Relaxed structures: Ge3Sn

In Ge3Sn, every Ge atom was replaced by C or Pb. Each began in the structure of Ge3Sn, and the atoms and the lattice relaxed within its symmetry.

C3Sn (P-4m2), relaxed in r2SCAN (VASP):
{"group": "P-4m2", "cell": {"a": 2.982, "c": 4.645}, "sites": [["C", "1d", 0, 0, 0.5], ["C", "2g", 0, 0.5, 0.6797], ["Sn", "1b", 0.5, 0.5, 0]]}

Pb3Sn (P-4m2), unstable to distortion according to a learned potential, relaxed in r2SCAN (VASP):
{"group": "P-4m2", "cell": {"a": 4.845, "c": 6.866}, "sites": [["Pb", "1d", 0, 0, 0.5], ["Pb", "2g", 0, 0.5, 0.7566], ["Sn", "1b", 0.5, 0.5, 0]]}
